Relaxed structures from a DFT study of interstitial N in ZnSe (F-43m)

They can include metastable forms and reference structures, such as a clean host or a free molecule. Learned potentials proposed many of the starting structures, and made any amorphous part.

A periodic cell (NSe27Zn27, charge +1, atomic moments summing to 1.4 μB), relaxed in r2SCAN:
55
Lattice="-8.4998 0 8.4998 0 8.4998 8.4998 -8.4998 8.4998 0" pbc="T T T"
Zn -5.68 5.675 0.011
Zn -0.219 2.643 2.633
Zn -2.806 0.041 2.777
Zn -5.66 2.847 2.822
Zn -8.501 5.687 2.823
Zn -2.865 5.675 2.831
Zn -5.685 8.493 2.828
Se -4.258 4.261 4.245
Se -7.085 7.088 4.247
Se -9.955 9.887 4.285
Zn -5.655 0.056 5.641
Zn -8.497 2.856 5.649
Zn -11.315 5.693 5.638
Zn -2.88 2.858 5.673
Zn -5.667 5.689 5.662
Zn -8.509 8.463 5.672
Zn -0.202 5.838 5.848
Zn -5.524 11.144 5.856
Se -7.09 4.269 7.068
Se -9.941 7.088 7.098
Se -4.235 7.099 7.059
Se -12.767 9.942 7.107
Se -7.121 9.868 7.135
Se -9.986 12.745 7.146
Zn -5.684 2.889 8.488
Zn -8.486 5.693 8.47
Zn -2.879 5.703 8.536
Zn -11.347 8.529 8.502
Zn -5.619 8.518 8.486
Zn -8.511 11.354 8.535
Se -7.102 7.159 9.844
Se -9.93 4.284 9.887
Se -12.759 7.088 9.909
Se -15.576 9.911 9.888
Se -9.946 9.94 9.924
Se -4.229 9.953 9.888
Se -12.78 12.774 9.942
Se -7.079 12.756 9.917
Se -9.899 15.599 9.894
Zn -5.486 5.966 11.178
Zn -8.485 8.55 11.307
Zn -11.334 11.38 11.339
N -15.209 13.705 12.476
Se -9.913 7.094 12.707
Se -12.753 9.913 12.726
Se -7.082 9.935 12.736
Se -9.912 12.767 12.743
Se -12.656 15.692 12.763
Se -15.974 12.277 13.088
Zn -11.319 8.516 14.141
Se -9.91 9.928 15.557
Se -12.755 12.784 15.562
Se -15.553 15.592 15.557
Zn -8.495 8.509 16.956
Zn -11.328 11.361 16.956

A periodic cell (NSe27Zn27, charge +1, net moment 2 μB), relaxed in HSE06:
55
Lattice="-8.4998 0 8.4998 0 8.4998 8.4998 -8.4998 8.4998 0" pbc="T T T"
Zn -0.208 2.788 2.785
Zn -2.787 5.634 2.848
Zn -5.381 8.234 3.072
Se -4.259 4.255 4.239
Se -7.121 7.081 4.232
Se -9.988 9.861 4.252
Zn -2.797 2.87 5.624
Zn -5.678 5.689 5.632
Zn -5.741 11.351 5.632
Zn -8.522 8.521 5.67
Zn -2.821 8.479 5.67
Se -7.123 4.28 7.03
Se -9.935 7.071 7.049
Se -12.681 9.901 7.016
Se -4.269 7.083 7.064
Se -7.1 9.913 7.067
Se -9.906 12.762 7.069
Zn -5.371 3.146 8.172
Zn -8.516 5.704 8.489
Zn -2.826 5.69 8.457
Zn -11.287 8.507 8.489
Zn -5.682 8.512 8.482
Zn -0.262 8.55 8.547
Zn -8.502 11.346 8.482
Zn -2.934 11.377 8.453
Zn -5.732 14.202 8.481
Se -14.838 9.768 9.7
Se -9.963 4.261 9.837
Se -12.678 7.013 9.881
Se -7.098 7.088 9.895
Se -9.903 9.918 9.904
Se -4.277 9.92 9.897
Se -12.717 12.792 9.93
Se -7.092 12.751 9.905
N -16.537 9.894 9.964
Se -9.999 15.55 9.966
Zn -5.74 5.657 11.322
Zn -8.501 8.506 11.324
Zn -2.944 8.479 11.349
Zn -11.299 11.334 11.309
Zn -5.673 11.344 11.317
Zn -8.516 14.145 11.303
Se -9.903 7.083 12.745
Se -7.089 9.923 12.733
Se -15.671 12.676 12.656
Se -9.938 12.764 12.743
Se -12.716 9.949 12.777
Se -12.846 15.561 12.764
Zn -8.514 11.331 14.113
Zn -11.383 14.177 14.146
Zn -5.73 8.512 14.186
Zn -16.975 14.178 14.158
Se -9.982 9.982 15.541
Se -12.839 12.782 15.54
Se -15.675 15.672 15.657

A periodic cell (NSe27Zn27, net moment 1 μB), relaxed in HSE06:
55
Lattice="-8.4998 0 8.4998 0 8.4998 8.4998 -8.4998 8.4998 0" pbc="T T T"
Zn -0.118 2.726 2.725
Se -4.252 4.25 4.232
Se -7.078 7.132 4.187
Se -9.985 9.884 4.239
Zn -2.82 2.841 5.631
Zn -5.677 5.71 5.607
Zn -8.515 8.526 5.633
Zn -8.485 2.842 5.664
Zn -5.757 0.006 5.758
Se -9.902 7.072 7.045
Se -12.697 9.914 7.044
Se -9.917 12.749 7.047
Se -7.066 4.289 7.056
Se -4.27 7.094 7.059
Se -7.106 9.92 7.065
Zn -5.432 3.088 8.38
Zn -2.832 5.683 8.435
Zn -8.505 5.685 8.489
Zn -11.295 8.498 8.476
Zn -5.687 8.519 8.483
Zn -8.516 11.353 8.485
Zn -0.319 8.578 8.635
Se -14.849 9.609 9.439
Se -9.941 4.246 9.855
Se -12.667 7.006 9.875
Se -7.099 7.096 9.905
Se -9.915 9.924 9.911
Se -4.273 9.921 9.902
Se -7.098 12.754 9.906
N -16.577 9.836 9.98
Se -12.677 12.852 9.969
Se -10.04 15.511 9.98
Zn -11.29 5.63 11.325
Zn -5.728 5.676 11.348
Zn -8.51 8.514 11.336
Zn -5.681 11.345 11.322
Zn -11.299 11.358 11.338
Zn -8.503 14.17 11.319
Zn -13.939 8.415 11.403
Zn -2.942 8.475 11.368
Se -15.664 12.661 12.64
Se -9.908 7.064 12.739
Se -7.087 9.92 12.752
Se -12.707 9.957 12.784
Se -9.903 12.772 12.775
Se -12.851 15.58 12.802
Zn -14.227 11.359 14.13
Zn -16.962 14.149 14.136
Zn -11.323 8.484 14.151
Zn -11.372 14.182 14.157
Se -9.984 9.969 15.536
Se -12.833 12.782 15.55
Se -15.733 15.627 15.638
Zn -11.412 11.381 16.953
Zn -14.243 14.234 16.969

A periodic cell (NSe27Zn27, charge -1), relaxed in HSE06:
55
Lattice="-8.4998 0 8.4998 0 8.4998 8.4998 -8.4998 8.4998 0" pbc="T T T"
Zn -2.722 0.2 2.777
Zn -0.035 2.797 2.798
Zn -2.852 5.672 2.848
Zn -5.689 2.837 2.851
Zn -5.698 8.493 2.854
Se -4.268 4.244 4.272
Se -7.093 7.051 4.279
Se -9.888 9.97 4.322
Zn -8.43 2.747 5.698
Zn -11.105 5.62 5.66
Zn -5.682 5.655 5.718
Zn -8.494 8.496 5.699
Zn -2.853 8.488 5.698
Zn -11.396 11.315 5.722
Zn -5.674 11.341 5.683
Zn -8.61 14.103 5.761
Se -12.818 9.812 7.036
Se -7.067 4.195 7.129
Se -4.252 7.052 7.137
Se -7.076 9.903 7.131
Se -9.87 7.083 7.16
Se -10.031 12.712 7.188
Zn -8.474 5.631 8.539
Zn -11.38 8.492 8.501
Zn -5.653 8.491 8.54
Zn -14.092 11.299 8.538
Zn -8.535 11.312 8.527
Zn -8.525 16.949 8.529
Zn -11.45 14.112 8.673
Se -9.947 4.235 9.917
Se -12.789 7.056 9.926
Se -7.111 7.092 9.93
Se -15.597 9.887 9.909
Se -9.978 9.902 9.928
Se -4.245 9.975 9.893
Se -7.069 12.725 9.901
Se -9.905 15.546 9.938
Se -12.921 12.764 10.053
Zn -8.537 8.522 11.335
Zn -11.403 11.373 11.321
Zn -8.494 14.121 11.343
Zn -6.071 5.901 11.766
Se -12.062 15.26 12.308
Se -7.068 9.877 12.742
Se -9.804 12.591 12.744
Se -9.934 7.066 12.778
Se -12.77 9.893 12.774
Se -15.763 12.614 12.848
N -13.703 15.269 13.222
Zn -14.217 16.837 14.11
Se -12.723 12.803 15.506
Se -9.918 9.89 15.609
Se -15.692 15.536 15.627
Zn -11.364 11.384 16.929
Zn -14.184 14.169 16.945

A periodic cell (NSe27Zn27, charge -2, net moment 1 μB), relaxed in HSE06:
55
Lattice="-8.4998 0 8.4998 0 8.4998 8.4998 -8.4998 8.4998 0" pbc="T T T"
Zn -2.816 2.834 0.058
Zn -5.712 5.673 0.072
Zn -2.795 0.111 2.816
Zn -2.825 5.661 2.837
Zn -5.706 8.419 2.813
Se -4.249 4.232 4.253
Se -7.119 7.055 4.26
Se -9.864 9.927 4.274
Zn -5.704 0.11 5.688
Zn -5.675 5.661 5.667
Zn -2.795 8.42 5.689
Zn -11.319 11.328 5.676
Zn -8.494 14.159 5.686
Zn -8.507 8.482 5.769
Se -9.995 6.996 7.015
Se -7.027 9.936 7.039
Se -7.117 4.251 7.074
Se -4.262 7.07 7.091
Se -12.727 9.911 7.107
Se -9.872 12.72 7.085
Zn -5.684 2.832 8.442
Zn -2.788 5.671 8.431
Zn -8.501 0.011 8.501
Zn -8.498 5.766 8.504
Zn -11.241 8.484 8.495
Zn -5.758 8.482 8.512
Zn -8.499 11.21 8.503
Se -12.719 12.736 9.691
Se -9.882 4.251 9.931
Se -12.736 7.07 9.913
Se -15.572 9.912 9.917
Se -4.27 9.915 9.899
Se -7.125 12.722 9.922
Se -9.924 15.595 9.911
Se -6.995 6.991 9.998
Se -9.969 9.935 9.969
Zn -8.489 8.481 11.236
Zn -5.68 11.329 11.329
Zn -8.507 14.161 11.318
Zn -16.983 11.345 11.351
Zn -11.672 11.537 11.574
Zn -13.84 13.996 11.556
Se -9.879 7.056 12.745
Se -7.134 9.93 12.734
Se -9.84 12.749 12.724
N -12.753 12.837 12.748
Se -12.751 9.66 12.752
Se -15.662 12.744 12.781
Se -12.748 15.896 12.753
Zn -13.832 11.536 13.928
Zn -11.666 13.995 13.943
Zn -8.52 11.349 14.152
Se -9.927 9.913 15.586
Se -15.576 15.595 15.593
Se -12.78 12.74 15.809

A periodic cell (NSe27Zn27, charge -3), relaxed in HSE06:
55
Lattice="-8.4998 0 8.4998 0 8.4998 8.4998 -8.4998 8.4998 0" pbc="T T T"
Zn -2.831 2.831 0.054
Zn -5.688 5.684 0.067
Zn -2.821 0.069 2.824
Zn -0.056 2.83 2.834
Zn -8.432 5.681 2.816
Zn -5.677 8.445 2.825
Se -4.249 4.24 4.253
Se -7.099 7.097 4.277
Se -9.894 9.891 4.279
Zn -5.678 0.071 5.68
Zn -8.45 2.834 5.666
Zn -5.675 5.678 5.679
Zn -0.068 5.679 5.687
Zn -2.826 8.449 5.674
Zn -11.322 11.323 5.68
Zn -8.511 8.488 5.799
Se -10.004 6.977 6.995
Se -7.016 9.96 7.023
Se -7.102 4.267 7.102
Se -4.271 7.099 7.102
Se -12.723 9.893 7.11
Se -9.894 12.714 7.111
Zn -5.671 2.83 8.445
Zn -2.814 5.681 8.437
Zn -8.501 0.014 8.5
Zn -8.497 5.801 8.505
Zn -11.201 8.488 8.49
Zn -5.797 8.484 8.517
Zn -8.499 11.196 8.501
Se -12.729 12.746 9.671
Se -9.898 4.267 9.901
Se -12.726 7.098 9.901
Se -15.581 9.918 9.922
Se -4.273 9.893 9.896
Se -7.104 12.714 9.896
Se -9.911 15.585 9.915
Se -6.985 6.971 10.019
Se -9.979 9.962 9.985
Zn -8.486 8.486 11.204
Zn -11.324 5.678 11.324
Zn -5.677 11.323 11.322
Zn -11.636 11.644 11.633
Zn -13.861 13.875 11.639
Se -9.899 7.097 12.729
Se -12.753 9.676 12.749
Se -7.105 9.895 12.727
Se -9.674 12.756 12.731
Se -15.829 12.747 12.773
N -12.751 12.749 12.754
Se -12.747 15.838 12.755
Zn -13.869 11.642 13.871
Zn -11.643 13.877 13.865
Se -9.919 9.919 15.581
Se -15.588 15.586 15.588
Se -12.77 12.752 15.833

A periodic cell (NSe27Zn27, charge +1, net moment 2 μB), relaxed in DD-RSH-CAM:
55
Lattice="-8.4998 0 8.4998 0 8.4998 8.4998 -8.4998 8.4998 0" pbc="T T T"
Zn -0.206 2.801 2.799
Zn -2.781 5.629 2.85
Zn -5.384 8.236 3.064
Se -4.261 4.258 4.241
Se -7.126 7.087 4.224
Se -9.985 9.857 4.251
Zn -2.793 2.871 5.622
Zn -5.687 5.691 5.628
Zn -5.737 11.345 5.631
Zn -8.521 8.518 5.672
Zn -2.819 8.48 5.671
Se -7.129 4.282 7.027
Se -9.937 7.071 7.049
Se -12.676 9.901 7.016
Se -4.272 7.083 7.063
Se -7.099 9.913 7.067
Se -9.903 12.764 7.07
Zn -5.379 3.143 8.171
Zn -2.937 11.379 8.449
Zn -8.515 5.705 8.488
Zn -2.826 5.689 8.459
Zn -11.286 8.504 8.491
Zn -5.68 8.511 8.482
Zn -0.26 8.538 8.535
Zn -8.501 11.344 8.484
Zn -5.729 14.203 8.487
Se -14.854 9.771 9.699
Se -9.958 4.258 9.833
Se -12.671 7.01 9.882
Se -7.097 7.09 9.894
Se -9.904 9.92 9.905
Se -4.272 9.921 9.896
Se -12.718 12.791 9.93
Se -7.09 12.751 9.907
N -16.545 9.897 9.964
Se -9.998 15.552 9.969
Zn -5.737 5.655 11.318
Zn -8.499 8.506 11.325
Zn -11.303 11.332 11.31
Zn -5.67 11.342 11.317
Zn -8.517 14.141 11.305
Zn -2.947 8.475 11.352
Se -9.9 7.085 12.747
Se -7.087 9.925 12.734
Se -15.668 12.678 12.657
Se -9.942 12.763 12.742
Se -12.716 9.948 12.778
Se -12.851 15.56 12.767
Zn -8.515 11.33 14.111
Zn -11.383 14.176 14.146
Zn -5.727 8.516 14.19
Zn -16.969 14.178 14.159
Se -9.98 9.986 15.543
Se -12.845 12.786 15.537
Se -15.673 15.675 15.66

A periodic cell (NSe27Zn27, net moment 1 μB), relaxed in DD-RSH-CAM:
55
Lattice="-8.4998 0 8.4998 0 8.4998 8.4998 -8.4998 8.4998 0" pbc="T T T"
Zn -0.115 2.729 2.732
Se -4.255 4.253 4.234
Se -7.08 7.14 4.18
Se -9.983 9.879 4.238
Zn -2.818 2.842 5.628
Zn -5.684 5.712 5.604
Zn -8.513 8.523 5.636
Zn -5.725 11.357 5.631
Zn -8.481 2.841 5.662
Zn -5.76 0.008 5.767
Se -9.903 7.071 7.043
Se -12.692 9.915 7.045
Se -9.915 12.751 7.047
Se -7.071 4.292 7.054
Se -4.273 7.095 7.057
Se -7.106 9.921 7.066
Zn -5.437 3.087 8.379
Zn -2.83 5.685 8.434
Zn -8.504 5.687 8.488
Zn -11.295 8.495 8.477
Zn -5.686 8.518 8.483
Zn -8.516 11.352 8.486
Zn -0.312 8.569 8.626
Se -14.865 9.606 9.434
Se -9.933 4.241 9.849
Se -12.661 7 9.876
Se -7.099 7.098 9.906
Se -9.916 9.925 9.912
Se -4.271 9.922 9.901
Se -7.095 12.754 9.905
N -16.589 9.835 9.979
Se -12.675 12.855 9.971
Se -10.036 15.511 9.986
Zn -11.284 5.622 11.326
Zn -5.726 5.678 11.348
Zn -8.51 8.514 11.337
Zn -5.679 11.343 11.322
Zn -11.299 11.357 11.34
Zn -8.499 14.166 11.322
Zn -13.94 8.421 11.394
Zn -2.946 8.472 11.369
Se -15.659 12.659 12.637
Se -9.907 7.064 12.74
Se -7.083 9.918 12.752
Se -12.706 9.957 12.788
Se -9.903 12.772 12.776
Se -12.857 15.583 12.809
Zn -16.96 14.145 14.131
Zn -11.32 8.484 14.154
Zn -11.373 14.18 14.157
Se -9.979 9.974 15.537
Se -12.838 12.788 15.551
Se -15.742 15.625 15.637
Zn -11.414 11.381 16.95
Zn -14.244 14.24 16.971

A periodic cell (NSe27Zn27, charge -1), relaxed in DD-RSH-CAM:
55
Lattice="-8.4998 0 8.4998 0 8.4998 8.4998 -8.4998 8.4998 0" pbc="T T T"
Zn -2.719 0.206 2.771
Zn -0.036 2.796 2.791
Zn -2.852 5.672 2.849
Zn -5.689 2.84 2.851
Zn -5.697 8.492 2.855
Se -4.268 4.247 4.272
Se -7.095 7.051 4.279
Se -9.885 9.975 4.326
Zn -8.424 2.74 5.701
Zn -11.114 5.622 5.654
Zn -5.682 5.655 5.719
Zn -8.495 8.494 5.7
Zn -2.852 8.486 5.697
Zn -11.395 11.317 5.723
Zn -5.67 11.34 5.683
Zn -8.61 14.1 5.761
Se -12.817 9.812 7.033
Se -7.066 4.196 7.131
Se -4.247 7.05 7.138
Se -7.073 9.903 7.131
Se -9.871 7.08 7.162
Se -10.038 12.719 7.196
Zn -8.471 5.631 8.542
Zn -11.381 8.49 8.501
Zn -5.651 8.487 8.54
Zn -14.091 11.298 8.537
Zn -8.536 11.312 8.527
Zn -8.523 16.953 8.527
Zn -11.458 14.113 8.687
Se -9.951 4.238 9.915
Se -12.79 7.057 9.926
Se -7.105 7.091 9.933
Se -15.593 9.888 9.907
Se -9.984 9.908 9.93
Se -4.251 9.98 9.89
Se -7.069 12.729 9.898
Se -9.901 15.548 9.936
Se -12.944 12.773 10.065
Zn -8.537 8.522 11.332
Zn -11.41 11.382 11.323
Zn -8.498 14.119 11.345
Zn -6.056 5.885 11.763
Se -12.074 15.266 12.3
Se -7.059 9.871 12.74
Se -9.802 12.585 12.748
Se -9.93 7.067 12.776
Se -12.768 9.893 12.773
Se -15.766 12.608 12.849
N -13.699 15.254 13.227
Zn -14.206 16.83 14.107
Se -12.723 12.806 15.504
Se -9.921 9.892 15.609
Se -15.69 15.537 15.621
Zn -11.366 11.384 16.928
Zn -14.182 14.169 16.941

A periodic cell (NSe27Zn27, charge -2, net moment 1 μB), relaxed in DD-RSH-CAM:
55
Lattice="-8.4998 0 8.4998 0 8.4998 8.4998 -8.4998 8.4998 0" pbc="T T T"
Zn -2.807 2.834 0.068
Zn -5.72 5.675 0.077
Zn -2.788 0.111 2.817
Zn -2.825 5.661 2.838
Zn -5.716 8.413 2.809
Se -4.249 4.232 4.253
Se -7.127 7.051 4.259
Se -9.857 9.934 4.273
Zn -5.711 0.11 5.687
Zn -5.675 5.661 5.666
Zn -2.785 8.414 5.693
Zn -11.318 11.326 5.676
Zn -8.477 14.151 5.678
Zn -8.506 8.482 5.765
Se -10.001 6.997 7.012
Se -7.022 9.942 7.033
Se -7.126 4.256 7.067
Se -4.262 7.072 7.091
Se -12.729 9.911 7.105
Se -9.865 12.721 7.079
Zn -5.693 2.832 8.432
Zn -2.781 5.672 8.426
Zn -8.501 0.016 8.501
Zn -8.498 5.766 8.504
Zn -11.246 8.484 8.496
Zn -5.753 8.483 8.51
Zn -8.499 11.213 8.503
Se -12.72 12.735 9.672
Se -9.872 4.255 9.937
Se -12.736 7.071 9.914
Se -15.572 9.915 9.916
Se -4.269 9.914 9.9
Se -7.132 12.723 9.928
Se -9.924 15.598 9.909
Se -6.99 6.992 10
Se -9.975 9.942 9.973
Zn -8.49 8.481 11.239
Zn -5.681 11.327 11.329
Zn -8.524 14.154 11.325
Zn -16.968 11.354 11.359
Zn -13.822 13.999 11.538
Zn -11.688 11.516 11.558
Se -9.871 7.051 12.746
Se -7.141 9.937 12.734
N -12.751 12.833 12.75
Se -9.87 12.751 12.724
Se -12.751 9.643 12.752
Se -15.632 12.746 12.78
Se -12.748 15.901 12.753
Zn -13.814 11.516 13.945
Zn -11.682 13.999 13.963
Zn -8.535 11.358 14.144
Se -9.928 9.917 15.586
Se -15.576 15.598 15.595
Se -12.779 12.738 15.829

A periodic cell (NSe27Zn27, charge -3), relaxed in DD-RSH-CAM:
55
Lattice="-8.4998 0 8.4998 0 8.4998 8.4998 -8.4998 8.4998 0" pbc="T T T"
Zn -2.829 2.828 0.051
Zn -5.69 5.686 0.063
Zn -2.818 0.063 2.822
Zn -0.052 2.827 2.832
Zn -8.437 5.684 2.813
Zn -5.679 8.45 2.822
Se -4.249 4.241 4.253
Se -7.094 7.094 4.27
Se -9.896 9.896 4.275
Zn -5.681 0.065 5.683
Zn -8.452 2.831 5.669
Zn -5.673 5.676 5.677
Zn -0.063 5.682 5.689
Zn -2.824 8.453 5.678
Zn -11.324 11.324 5.679
Zn -8.509 8.486 5.785
Se -10.004 6.981 6.997
Se -7.019 9.961 7.024
Se -7.097 4.263 7.098
Se -4.265 7.095 7.098
Se -12.728 9.896 7.106
Se -9.896 12.72 7.106
Zn -5.673 2.826 8.45
Zn -2.811 5.683 8.441
Zn -8.502 0.016 8.499
Zn -8.497 5.787 8.505
Zn -11.215 8.487 8.492
Zn -5.784 8.483 8.515
Zn -8.499 11.21 8.502
Se -12.73 12.748 9.667
Se -9.903 4.262 9.905
Se -12.732 7.095 9.905
Se -15.583 9.917 9.92
Se -4.269 9.897 9.899
Se -7.101 12.721 9.899
Se -9.908 15.589 9.913
Se -6.985 6.974 10.018
Se -9.976 9.962 9.983
Zn -8.487 8.484 11.218
Zn -11.326 5.675 11.326
Zn -5.675 11.325 11.324
Zn -11.638 11.644 11.635
Zn -13.86 13.87 11.641
Se -9.905 7.094 12.735
Se -12.752 9.673 12.749
Se -7.102 9.899 12.731
Se -9.671 12.754 12.731
Se -15.832 12.747 12.773
N -12.751 12.748 12.753
Se -12.748 15.84 12.755
Zn -13.866 11.642 13.868
Zn -11.643 13.872 13.864
Se -9.918 9.92 15.581
Se -15.59 15.589 15.59
Se -12.77 12.752 15.836

A periodic cell (NSe27Zn27, atomic moments summing to 0.7 μB), relaxed in r2SCAN:
55
Lattice="-8.4998 0 8.4998 0 8.4998 8.4998 -8.4998 8.4998 0" pbc="T T T"
Zn -2.6 0.247 2.718
Zn -5.671 2.851 2.822
Zn -8.463 5.668 2.808
Se -4.268 4.26 4.24
Se -7.081 7.091 4.245
Se -9.843 10.015 4.296
Zn -8.458 2.799 5.661
Zn -2.89 2.842 5.677
Zn -11.102 5.584 5.733
Zn -0.106 5.643 5.701
Zn -5.677 5.682 5.67
Zn -8.464 8.529 5.669
Se -12.826 9.829 6.971
Se -7.076 4.232 7.074
Se -9.874 7.126 7.115
Se -4.254 7.087 7.087
Se -7.071 9.94 7.109
Se -10.015 12.744 7.133
Zn -8.493 5.653 8.484
Zn -11.393 8.528 8.462
Zn -5.652 8.511 8.497
Zn -14.129 11.315 8.466
Zn -8.54 11.35 8.493
Zn -2.924 5.67 8.588
Se -9.937 4.259 9.892
Se -12.774 7.087 9.897
Se -7.15 7.134 9.869
Se -15.584 9.914 9.879
Se -9.998 9.946 9.883
Se -4.229 9.952 9.89
Se -7.068 12.74 9.878
Se -9.863 15.581 9.87
Se -12.902 12.79 9.967
Zn -8.498 2.849 11.269
Zn -11.357 5.684 11.316
Zn -14.182 8.521 11.32
Zn -8.577 8.546 11.288
Zn -11.41 11.401 11.299
Zn -5.99 5.75 11.474
Se -12.016 15.284 12.286
Se -9.941 7.084 12.735
Se -12.762 9.92 12.742
Se -7.111 9.914 12.691
Se -9.831 12.668 12.706
Se -15.706 12.676 12.812
N -13.757 15.506 12.823
Zn -5.791 8.398 14.063
Zn -11.345 8.511 14.157
Zn -14.169 11.338 14.153
Se -12.741 12.799 15.518
Se -9.915 9.914 15.567
Se -15.65 15.549 15.573
Zn -11.342 11.376 16.939
Zn -8.484 8.505 16.963
Zn -14.18 14.192 16.964
